Relaxed structures: Ga2AlP3

The Al and Ga atoms of Ga2AlP3 were arranged in different patterns on the sites that they share. All patterns used one cell of 12 atoms with 6 of these sites, and the atoms and the lattice relaxed.

Ga2AlP3 (Cm), Cm order with 44% unlike pairs, relaxed in r2SCAN (VASP):
{"group": "Cm", "cell": {"a": 14.324, "b": 3.849, "c": 9.199, "beta": 105.87}, "sites": [["Al", "2a", 0.1106, 0, 0.2225], ["Al", "2a", 0.444, 0, 0.8888], ["Ga", "2a", 0.0563, 0, 0.6111], ["Ga", "2a", 0.2224, 0.5, 0.9441], ["Ga", "2a", 0.2781, 0.5, 0.5556], ["Ga", "2a", 0.3886, 0, 0.2779], ["P", "2a", 0.0133, 0.5, 0.1532], ["P", "2a", 0.069, 0.5, 0.7641], ["P", "2a", 0.1806, 0, 0.4863], ["P", "2a", 0.2354, 0, 0.0976], ["P", "2a", 0.3469, 0.5, 0.8196], ["P", "2a", 0.4027, 0.5, 0.4311]]}

Ga2AlP3 (Cm), Cm order with 44% unlike pairs, relaxed in PBEsol (VASP):
{"group": "Cm", "cell": {"a": 14.294, "b": 3.842, "c": 9.181, "beta": 105.84}, "sites": [["Al", "2a", 0.1108, 0, 0.2226], ["Al", "2a", 0.4441, 0, 0.8888], ["Ga", "2a", 0.0561, 0, 0.6111], ["Ga", "2a", 0.2224, 0.5, 0.944], ["Ga", "2a", 0.2779, 0.5, 0.5555], ["Ga", "2a", 0.3885, 0, 0.2781], ["P", "2a", 0.0131, 0.5, 0.1536], ["P", "2a", 0.0693, 0.5, 0.7639], ["P", "2a", 0.1807, 0, 0.4868], ["P", "2a", 0.2357, 0, 0.0972], ["P", "2a", 0.3466, 0.5, 0.8191], ["P", "2a", 0.4027, 0.5, 0.4312]]}

Ga2AlP3 (Cm), Cm order with 44% unlike pairs, relaxed in PBEsol+D3(BJ) (GPAW):
{"group": "Cm", "cell": {"a": 14.266, "b": 3.836, "c": 9.163, "beta": 105.84}, "sites": [["Al", "2a", 0.1106, 0, 0.2223], ["Al", "2a", 0.4441, 0, 0.8892], ["Ga", "2a", 0.0561, 0, 0.6112], ["Ga", "2a", 0.2224, 0.5, 0.9442], ["Ga", "2a", 0.278, 0.5, 0.5556], ["Ga", "2a", 0.3888, 0, 0.2775], ["P", "2a", 0.0139, 0.5, 0.1528], ["P", "2a", 0.0686, 0.5, 0.7646], ["P", "2a", 0.1803, 0, 0.4856], ["P", "2a", 0.2351, 0, 0.0979], ["P", "2a", 0.3476, 0.5, 0.8202], ["P", "2a", 0.4027, 0.5, 0.4309]]}

Ga2AlP3 (Cm), Cm order with 50% unlike pairs, relaxed in r2SCAN (VASP):
{"group": "Cm", "cell": {"a": 14.325, "b": 3.849, "c": 9.198, "beta": 105.87}, "sites": [["Al", "2a", 0.0554, 0, 0.612], ["Al", "2a", 0.1104, 0, 0.2227], ["Ga", "2a", 0.2223, 0.5, 0.9447], ["Ga", "2a", 0.2779, 0.5, 0.5559], ["Ga", "2a", 0.388, 0, 0.2775], ["Ga", "2a", 0.4442, 0, 0.8892], ["P", "2a", 0.0131, 0.5, 0.1535], ["P", "2a", 0.0689, 0.5, 0.7647], ["P", "2a", 0.1801, 0, 0.4872], ["P", "2a", 0.2351, 0, 0.0976], ["P", "2a", 0.3468, 0.5, 0.8199], ["P", "2a", 0.4023, 0.5, 0.4311]]}

Ga2AlP3 (Cm), Cm order with 50% unlike pairs, relaxed in PBEsol (VASP):
{"group": "Cm", "cell": {"a": 14.296, "b": 3.843, "c": 9.18, "beta": 105.84}, "sites": [["Al", "2a", 0.0553, 0, 0.6123], ["Al", "2a", 0.1105, 0, 0.2227], ["Ga", "2a", 0.2226, 0.5, 0.9447], ["Ga", "2a", 0.2779, 0.5, 0.5557], ["Ga", "2a", 0.388, 0, 0.2776], ["Ga", "2a", 0.444, 0, 0.8892], ["P", "2a", 0.0127, 0.5, 0.1533], ["P", "2a", 0.069, 0.5, 0.7656], ["P", "2a", 0.1804, 0, 0.4875], ["P", "2a", 0.2354, 0, 0.0973], ["P", "2a", 0.3468, 0.5, 0.8196], ["P", "2a", 0.402, 0.5, 0.4306]]}

Ga2AlP3 (Cm), Cm order with 50% unlike pairs, relaxed in PBEsol+D3(BJ) (GPAW):
{"group": "Cm", "cell": {"a": 14.266, "b": 3.836, "c": 9.161, "beta": 105.85}, "sites": [["Al", "2a", 0.0553, 0, 0.612], ["Al", "2a", 0.1104, 0, 0.223], ["Ga", "2a", 0.2222, 0.5, 0.9448], ["Ga", "2a", 0.2775, 0.5, 0.5555], ["Ga", "2a", 0.3884, 0, 0.2776], ["Ga", "2a", 0.4444, 0, 0.8891], ["P", "2a", 0.0139, 0.5, 0.1539], ["P", "2a", 0.0689, 0.5, 0.7635], ["P", "2a", 0.1793, 0, 0.4868], ["P", "2a", 0.2347, 0, 0.0982], ["P", "2a", 0.3467, 0.5, 0.82], ["P", "2a", 0.4027, 0.5, 0.4316]]}

Ga2AlP3 (Cm), Cm order with 39% unlike pairs, relaxed in r2SCAN (VASP):
{"group": "Cm", "cell": {"a": 14.324, "b": 3.849, "c": 9.197, "beta": 105.86}, "sites": [["Al", "2a", 0.1105, 0, 0.2222], ["Al", "2a", 0.3883, 0, 0.2784], ["Ga", "2a", 0.0555, 0, 0.6117], ["Ga", "2a", 0.222, 0.5, 0.9443], ["Ga", "2a", 0.2777, 0.5, 0.5565], ["Ga", "2a", 0.4443, 0, 0.8888], ["P", "2a", 0.0131, 0.5, 0.1536], ["P", "2a", 0.069, 0.5, 0.7644], ["P", "2a", 0.18, 0, 0.4869], ["P", "2a", 0.2353, 0, 0.0976], ["P", "2a", 0.3469, 0.5, 0.8201], ["P", "2a", 0.4021, 0.5, 0.4315]]}

Ga2AlP3 (Cm), Cm order with 39% unlike pairs, relaxed in PBEsol (VASP):
{"group": "Cm", "cell": {"a": 14.292, "b": 3.843, "c": 9.181, "beta": 105.84}, "sites": [["Al", "2a", 0.1104, 0, 0.2222], ["Al", "2a", 0.3882, 0, 0.2786], ["Ga", "2a", 0.0556, 0, 0.612], ["Ga", "2a", 0.2222, 0.5, 0.9441], ["Ga", "2a", 0.2775, 0.5, 0.5567], ["Ga", "2a", 0.4443, 0, 0.8884], ["P", "2a", 0.0128, 0.5, 0.153], ["P", "2a", 0.0691, 0.5, 0.7645], ["P", "2a", 0.1801, 0, 0.4873], ["P", "2a", 0.2352, 0, 0.0969], ["P", "2a", 0.3469, 0.5, 0.82], ["P", "2a", 0.4022, 0.5, 0.4323]]}

Ga2AlP3 (Cm), Cm order with 39% unlike pairs, relaxed in PBEsol+D3(BJ) (GPAW):
{"group": "Cm", "cell": {"a": 14.268, "b": 3.836, "c": 9.16, "beta": 105.84}, "sites": [["Al", "2a", 0.1103, 0, 0.2222], ["Al", "2a", 0.3883, 0, 0.2783], ["Ga", "2a", 0.0554, 0, 0.6113], ["Ga", "2a", 0.2222, 0.5, 0.9449], ["Ga", "2a", 0.2776, 0.5, 0.5558], ["Ga", "2a", 0.4444, 0, 0.8894], ["P", "2a", 0.0133, 0.5, 0.1547], ["P", "2a", 0.069, 0.5, 0.7645], ["P", "2a", 0.1798, 0, 0.4858], ["P", "2a", 0.2353, 0, 0.0989], ["P", "2a", 0.3468, 0.5, 0.82], ["P", "2a", 0.4021, 0.5, 0.4302]]}
